Relaxed structures: MoSiC2

In MoSiC2, one Mo atom in 8 (site 1 of 2) was replaced by Fe or Nb. All runs used one cell of 32 atoms, in which the atoms and the lattice relaxed.

Fe substituting for Mo (site 1 of 2) in MoSiC2 (P3m1), 1 in 8, relaxed in PBEsol (VASP):
{"group": "P3m1", "cell": {"a": 6.161, "c": 10.892}, "sites": [["C", "1a", 0, 0, 0.7773], ["C", "1b", "1/3", "2/3", 0.2501], ["C", "1c", "2/3", "1/3", 0.0222], ["C", "1c", "2/3", "1/3", 0.4819], ["C", "3d", 0.0063, 0.5031, 0.7538], ["C", "3d", 0.1604, 0.3209, 0.0227], ["C", "3d", 0.1666, 0.3331, 0.4831], ["C", "3d", 0.3336, 0.1668, 0.2517], ["Fe", "1a", 0, 0, 0.9443], ["Mo", "1c", "2/3", "1/3", 0.6736], ["Mo", "3d", 0.0048, 0.5024, 0.9331], ["Mo", "3d", 0.1583, 0.3165, 0.6763], ["Si", "1b", "1/3", "2/3", 0.4274], ["Si", "1c", "2/3", "1/3", 0.1969], ["Si", "3d", 0.1658, 0.3315, 0.1959], ["Si", "3d", 0.3332, 0.1666, 0.4281]]}

Nb substituting for Mo (site 1 of 2) in MoSiC2 (P3m1), 1 in 8, relaxed in PBEsol (VASP):
{"group": "P3m1", "cell": {"a": 6.194, "c": 11.013}, "sites": [["C", "1a", 0, 0, 0.738], ["C", "1b", "1/3", "2/3", 0.2528], ["C", "1c", "2/3", "1/3", 0.03], ["C", "1c", "2/3", "1/3", 0.4814], ["C", "3d", 0.1663, 0.3326, 0.027], ["C", "3d", 0.1665, 0.3329, 0.4818], ["C", "3d", 0.3329, 0.1664, 0.2532], ["C", "3d", 0.5035, 0.0071, 0.7607], ["Mo", "1c", "2/3", "1/3", 0.6723], ["Mo", "3d", 0.001, 0.5005, 0.9366], ["Mo", "3d", 0.1734, 0.3468, 0.673], ["Nb", "1a", 0, 0, 0.9267], ["Si", "1b", "1/3", "2/3", 0.4282], ["Si", "1c", "2/3", "1/3", 0.2002], ["Si", "3d", 0.1665, 0.3331, 0.1989], ["Si", "3d", 0.3336, 0.1668, 0.4281]]}
